Relaxed structures: Pt2NiAl4

Films of Pt2NiAl4 with (10-10) faces were cut to different thicknesses. Each has the bulk's composition, and bare surfaces. Indices refer to the conventional cell of the ordered crystal (R-3m). The in-plane lattice was held at the bulk's, and all atoms relaxed.

Pt2NiAl4 (R-3m), relaxed in r2SCAN+rVV10:
{"group": "R-3m", "cell": {"a": 4.185, "c": 20.318}, "sites": [["Al", "6c", 0, 0, 0.1275], ["Al", "6c", 0, 0, 0.3782], ["Ni", "3a", 0, 0, 0], ["Pt", "6c", 0, 0, 0.2516]]}

The (10-10) surface of Pt2NiAl4 (R-3m), 3.6 Å film, relaxed in r2SCAN:
21
Lattice="20.3718 0 0 0 4.1933 0 0 0 15.4183" pbc="T T F"
Al 19.622 2.097 6.406
Pt 1.854 2.097 6.477
Al 14.228 2.097 6.541
Al 4.302 2.097 6.598
Ni 6.71 2.097 6.832
Pt 11.775 2.097 6.795
Al 9.255 2.097 6.871
Al 0.957 0 7.572
Al 10.874 0 7.564
Pt 18.825 0 7.588
Ni 13.581 0 7.709
Al 5.834 0 7.846
Pt 8.338 0 7.83
Al 16.288 0 7.855
Al 17.907 2.097 8.548
Ni 0.081 2.097 8.587
Pt 15.388 2.097 8.623
Al 2.489 2.097 8.82
Pt 4.936 2.097 8.942
Al 12.934 2.097 8.878
Al 7.541 2.097 9.013

The (10-10) surface of Pt2NiAl4 (R-3m), 3.6 Å film, relaxed in PBEsol:
21
Lattice="20.3384 0 0 0 4.1888 0 0 0 15.4183" pbc="T T F"
Al 19.577 2.094 6.361
Pt 1.843 2.094 6.474
Al 14.21 2.094 6.517
Al 4.294 2.094 6.592
Pt 11.754 2.094 6.805
Ni 6.716 2.094 6.867
Al 9.239 2.094 6.866
Al 0.961 0 7.563
Al 10.876 0 7.648
Pt 18.788 0 7.566
Ni 13.559 0 7.709
Al 16.242 0 7.77
Al 5.818 0 7.855
Pt 8.33 0 7.852
Ni 0.063 2.094 8.551
Pt 15.364 2.094 8.613
Al 17.878 2.094 8.552
Al 2.486 2.094 8.826
Pt 4.936 2.094 8.945
Al 12.908 2.094 8.901
Al 7.541 2.094 9.057

The (10-10) surface of Pt2NiAl4 (R-3m), 3.6 Å film, relaxed in r2SCAN+rVV10:
21
Lattice="20.318 0 0 0 4.1848 0 0 0 15.4183" pbc="T T F"
Al 19.556 2.092 6.414
Pt 1.84 2.092 6.492
Al 14.207 2.092 6.539
Al 4.287 2.092 6.582
Ni 6.699 2.092 6.822
Al 9.236 2.092 6.843
Pt 11.751 2.092 6.782
Al 0.956 0 7.591
Al 10.857 0 7.582
Pt 18.771 0 7.604
Ni 13.545 0 7.709
Al 5.817 0 7.827
Pt 8.32 0 7.814
Al 16.233 0 7.836
Ni 0.074 2.092 8.596
Pt 15.34 2.092 8.637
Al 17.855 2.092 8.575
Al 2.486 2.092 8.836
Pt 4.933 2.092 8.926
Al 12.884 2.092 8.879
Al 7.535 2.092 9.005

The (10-10) surface of Pt2NiAl4 (R-3m), 4.8 Å film, relaxed in r2SCAN:
28
Lattice="20.3718 0 0 0 4.1933 0 0 0 16.6274" pbc="T T F"
Al 14.389 2.097 6.523
Al 9.378 2.097 6.616
Pt 11.929 2.097 6.626
Pt 1.873 2.097 6.746
Al 4.322 2.097 6.746
Al 19.658 2.097 6.735
Ni 6.79 2.097 6.799
Pt 8.437 0 7.491
Al 11.025 0 7.498
Ni 13.728 0 7.467
Al 0.984 0 7.638
Al 5.924 0 7.578
Al 16.229 0 7.783
Pt 18.752 0 7.77
Al 17.724 2.097 8.845
Pt 15.201 2.097 8.858
Al 7.657 2.097 9.05
Al 12.597 2.097 8.99
Al 2.556 2.097 9.129
Pt 5.144 2.097 9.137
Ni 20.225 2.097 9.161
Ni 6.791 0 9.828
Al 9.26 0 9.881
Pt 11.708 0 9.881
Al 14.296 0 9.892
Pt 1.652 0 10.002
Al 4.203 0 10.012
Al 19.564 0 10.104

The (10-10) surface of Pt2NiAl4 (R-3m), 4.8 Å film, relaxed in PBEsol:
28
Lattice="20.3384 0 0 0 4.1888 0 0 0 16.6274" pbc="T T F"
Al 14.37 2.094 6.512
Al 9.365 2.094 6.614
Pt 11.914 2.094 6.642
Pt 1.866 2.094 6.729
Al 4.314 2.094 6.732
Al 19.626 2.094 6.722
Ni 6.792 2.094 6.811
Pt 8.416 0 7.499
Al 11.005 0 7.515
Ni 13.69 0 7.476
Al 0.985 0 7.623
Al 5.902 0 7.565
Al 16.2 0 7.767
Pt 18.725 0 7.772
Pt 15.172 2.094 8.856
Al 17.698 2.094 8.86
Al 12.574 2.094 9.004
Al 2.554 2.094 9.112
Pt 5.143 2.094 9.128
Al 7.657 2.094 9.063
Ni 20.207 2.094 9.152
Ni 6.767 0 9.817
Al 9.245 0 9.895
Pt 11.693 0 9.899
Al 14.271 0 9.905
Pt 1.645 0 9.986
Al 4.194 0 10.013
Al 19.527 0 10.115

The (10-10) surface of Pt2NiAl4 (R-3m), 4.8 Å film, relaxed in r2SCAN+rVV10:
28
Lattice="20.318 0 0 0 4.1848 0 0 0 16.6274" pbc="T T F"
Al 14.359 2.092 6.52
Al 9.353 2.092 6.611
Pt 11.901 2.092 6.627
Pt 1.862 2.092 6.748
Al 4.307 2.092 6.736
Al 19.594 2.092 6.725
Ni 6.775 2.092 6.802
Pt 8.412 0 7.5
Al 10.994 0 7.5
Ni 13.687 0 7.479
Al 0.979 0 7.641
Al 5.9 0 7.576
Al 16.186 0 7.768
Pt 18.702 0 7.77
Pt 15.161 2.092 8.857
Al 17.678 2.092 8.859
Al 12.566 2.092 8.987
Al 2.551 2.092 9.127
Pt 5.133 2.092 9.127
Al 7.645 2.092 9.051
Ni 20.176 2.092 9.148
Ni 6.771 0 9.825
Al 9.238 0 9.891
Pt 11.683 0 9.879
Al 14.27 0 9.902
Pt 1.644 0 10
Al 4.193 0 10.017
Al 19.504 0 10.108

The (10-10) surface of Pt2NiAl4 (R-3m), 6.0 Å film, relaxed in r2SCAN:
35
Lattice="20.3718 0 0 0 4.1933 0 0 0 17.8365" pbc="T T F"
Al 14.245 2.097 6.39
Pt 11.764 2.097 6.553
Al 19.616 2.097 6.581
Pt 1.859 2.097 6.683
Al 4.295 2.097 6.699
Al 9.27 2.097 6.77
Ni 6.71 2.097 6.933
Ni 13.726 0 7.507
Al 10.988 0 7.644
Al 16.287 0 7.631
Al 1.026 0 7.657
Pt 18.818 0 7.697
Al 5.898 0 7.826
Pt 8.397 0 7.798
Pt 15.311 2.097 8.649
Al 12.703 2.097 8.754
Al 17.819 2.097 8.796
Ni 0 2.097 8.918
Al 2.553 2.097 9.041
Al 7.669 2.097 9.083
Pt 5.06 2.097 9.187
Pt 11.975 0 10.039
Al 14.474 0 10.011
Pt 1.554 0 10.14
Al 4.085 0 10.206
Al 9.384 0 10.192
Al 19.346 0 10.179
Ni 6.646 0 10.33
Ni 13.662 2.097 10.904
Al 11.102 2.097 11.067
Al 16.077 2.097 11.137
Pt 18.513 2.097 11.154
Al 0.755 2.097 11.256
Pt 8.608 2.097 11.283
Al 6.127 2.097 11.446

The (10-10) surface of Pt2NiAl4 (R-3m), 6.0 Å film, relaxed in PBEsol:
35
Lattice="20.3384 0 0 0 4.1888 0 0 0 17.8365" pbc="T T F"
Al 14.219 2.094 6.383
Pt 11.744 2.094 6.552
Al 19.591 2.094 6.566
Pt 1.85 2.094 6.694
Al 4.286 2.094 6.694
Al 9.251 2.094 6.748
Ni 6.707 2.094 6.938
Ni 13.687 0 7.524
Al 10.968 0 7.648
Al 16.251 0 7.618
Al 1.026 0 7.668
Pt 18.786 0 7.69
Al 5.874 0 7.812
Pt 8.378 0 7.794
Pt 15.273 2.094 8.65
Al 12.668 2.094 8.756
Al 17.783 2.094 8.786
Ni 0 2.094 8.918
Al 2.555 2.094 9.05
Al 7.67 2.094 9.081
Pt 5.066 2.094 9.187
Pt 11.96 0 10.042
Al 14.464 0 10.025
Pt 1.553 0 10.146
Al 4.087 0 10.218
Al 9.37 0 10.189
Al 19.312 0 10.169
Ni 6.651 0 10.313
Ni 13.631 2.094 10.899
Al 11.088 2.094 11.089
Al 16.052 2.094 11.142
Pt 18.489 2.094 11.142
Al 0.747 2.094 11.27
Pt 8.595 2.094 11.285
Al 6.119 2.094 11.453

The (10-10) surface of Pt2NiAl4 (R-3m), 6.0 Å film, relaxed in r2SCAN+rVV10:
35
Lattice="20.318 0 0 0 4.1848 0 0 0 17.8365" pbc="T T F"
Al 14.219 2.092 6.394
Pt 11.741 2.092 6.56
Al 19.557 2.092 6.577
Pt 1.849 2.092 6.683
Al 4.283 2.092 6.685
Al 9.248 2.092 6.755
Ni 6.695 2.092 6.927
Ni 13.687 0 7.519
Al 16.238 0 7.627
Al 1.022 0 7.658
Al 10.96 0 7.651
Pt 18.766 0 7.702
Al 5.876 0 7.816
Pt 8.374 0 7.793
Pt 15.265 2.092 8.663
Al 12.664 2.092 8.761
Al 17.768 2.092 8.801
Ni 0 2.092 8.918
Al 2.55 2.092 9.035
Al 7.654 2.092 9.075
Pt 5.053 2.092 9.174
Pt 11.944 0 10.044
Al 14.442 0 10.021
Pt 1.552 0 10.135
Al 4.08 0 10.21
Al 9.358 0 10.186
Al 19.296 0 10.178
Ni 6.631 0 10.318
Ni 13.623 2.092 10.909
Al 11.07 2.092 11.082
Al 16.035 2.092 11.151
Pt 18.469 2.092 11.154
Al 0.761 2.092 11.259
Pt 8.577 2.092 11.277
Al 6.099 2.092 11.443
